Relaxed structures: TiMnRuAl

In TiMnRuAl, one Mn atom in 8 was replaced by Co, Zn or Mo. All runs used one cell of 32 atoms, in which the atoms and the lattice relaxed.

TiMnRuAl (F-43m), spin-polarized, relaxed in r2SCAN (doubtful):
{"group": "F-43m", "cell": {"a": 6.107}, "sites": [["Al", "4b", 0, 0, 0.5], ["Mn", "4d", 0.25, 0.25, 0.75], ["Ru", "4c", 0.25, 0.25, 0.25], ["Ti", "4a", 0, 0, 0]]}

TiMnRuAl (F-43m), spin-polarized, relaxed in HSE06 (doubtful):
{"group": "F-43m", "cell": {"a": 6.152}, "sites": [["Al", "4b", 0, 0, 0.5], ["Mn", "4d", 0.25, 0.25, 0.75], ["Ru", "4c", 0.25, 0.25, 0.25], ["Ti", "4a", 0, 0, 0]]}

Co substituting for Mn in TiMnRuAl (F-43m), 1 in 8, spin-polarized, relaxed in r2SCAN (doubtful):
{"group": "F-43m", "cell": {"a": 12.11}, "sites": [["Al", "16e", 0.1242, 0.1242, 0.3758], ["Al", "16e", 0.1279, 0.1279, 0.8721], ["Co", "4d", 0.25, 0.25, 0.75], ["Mn", "4c", 0.25, 0.25, 0.25], ["Mn", "24f", 0, 0, 0.2507], ["Ru", "4a", 0, 0, 0], ["Ru", "4b", 0, 0, 0.5], ["Ru", "24g", 0.0028, 0.25, 0.25], ["Ti", "16e", 0.1242, 0.1242, 0.1242], ["Ti", "16e", 0.127, 0.127, 0.627]]}

Co substituting for Mn in TiMnRuAl (F-43m), 1 in 8, spin-polarized, relaxed in PBEsol:
{"group": "F-43m", "cell": {"a": 11.928}, "sites": [["Al", "16e", 0.1242, 0.1242, 0.3758], ["Al", "16e", 0.1265, 0.1265, 0.8735], ["Co", "4d", 0.25, 0.25, 0.75], ["Mn", "4c", 0.25, 0.25, 0.25], ["Mn", "24f", 0, 0, 0.2499], ["Ru", "4a", 0, 0, 0], ["Ru", "4b", 0, 0, 0.5], ["Ru", "24g", 0.0014, 0.25, 0.25], ["Ti", "16e", 0.1242, 0.1242, 0.1242], ["Ti", "16e", 0.1259, 0.1259, 0.6259]]}

Zn substituting for Mn in TiMnRuAl (F-43m), 1 in 8, spin-polarized, relaxed in r2SCAN (doubtful):
{"group": "F-43m", "cell": {"a": 12.199}, "sites": [["Al", "16e", 0.1245, 0.1245, 0.3755], ["Al", "16e", 0.1258, 0.1258, 0.8742], ["Mn", "4c", 0.25, 0.25, 0.25], ["Mn", "24f", 0, 0, 0.2506], ["Ru", "4a", 0, 0, 0], ["Ru", "4b", 0, 0, 0.5], ["Ru", "24g", 0.002, 0.25, 0.25], ["Ti", "16e", 0.1243, 0.1243, 0.1243], ["Ti", "16e", 0.1251, 0.1251, 0.6251], ["Zn", "4d", 0.25, 0.25, 0.75]]}

Zn substituting for Mn in TiMnRuAl (F-43m), 1 in 8, spin-polarized, relaxed in PBEsol:
{"group": "F-43m", "cell": {"a": 11.958}, "sites": [["Al", "16e", 0.1234, 0.1234, 0.8766], ["Al", "16e", 0.1244, 0.1244, 0.3756], ["Mn", "4c", 0.25, 0.25, 0.25], ["Mn", "24f", 0, 0, 0.2502], ["Ru", "4a", 0, 0, 0], ["Ru", "4b", 0, 0, 0.5], ["Ru", "24g", 0.001, 0.25, 0.25], ["Ti", "16e", 0.1222, 0.1222, 0.6222], ["Ti", "16e", 0.1235, 0.1235, 0.1235], ["Zn", "4d", 0.25, 0.25, 0.75]]}

Zn substituting for Mn in TiMnRuAl (F-43m), 1 in 8, spin-polarized, relaxed in HSE06:
{"group": "F-43m", "cell": {"a": 12.279}, "sites": [["Al", "16e", 0.1244, 0.1244, 0.3756], ["Al", "16e", 0.1263, 0.1263, 0.8737], ["Mn", "4c", 0.25, 0.25, 0.25], ["Mn", "24f", 0, 0, 0.25], ["Ru", "4a", 0, 0, 0], ["Ru", "4b", 0, 0, 0.5], ["Ru", "24g", 0.0014, 0.25, 0.25], ["Ti", "16e", 0.1245, 0.1245, 0.1245], ["Ti", "16e", 0.1259, 0.1259, 0.6259], ["Zn", "4d", 0.25, 0.25, 0.75]]}

Mo substituting for Mn in TiMnRuAl (F-43m), 1 in 8, spin-polarized, relaxed in r2SCAN:
{"group": "F-43m", "cell": {"a": 12.233}, "sites": [["Al", "16e", 0.1241, 0.1241, 0.3759], ["Al", "16e", 0.1262, 0.1262, 0.8738], ["Mn", "4c", 0.25, 0.25, 0.25], ["Mn", "24f", 0, 0, 0.2495], ["Mo", "4d", 0.25, 0.25, 0.75], ["Ru", "4a", 0, 0, 0], ["Ru", "4b", 0, 0, 0.5], ["Ru", "24g", 0.004, 0.25, 0.25], ["Ti", "16e", 0.1254, 0.1254, 0.1254], ["Ti", "16e", 0.1276, 0.1276, 0.6276]]}

Mo substituting for Mn in TiMnRuAl (F-43m), 1 in 8, spin-polarized, relaxed in PBEsol:
{"group": "F-43m", "cell": {"a": 12.007}, "sites": [["Al", "16e", 0.1238, 0.1238, 0.8762], ["Al", "16e", 0.1247, 0.1247, 0.3753], ["Mn", "4c", 0.25, 0.25, 0.25], ["Mn", "24f", 0, 0, 0.2499], ["Mo", "4d", 0.25, 0.25, 0.75], ["Ru", "4a", 0, 0, 0], ["Ru", "4b", 0, 0, 0.5], ["Ru", "24g", 0.0022, 0.25, 0.25], ["Ti", "16e", 0.1247, 0.1247, 0.6247], ["Ti", "16e", 0.1252, 0.1252, 0.1252]]}
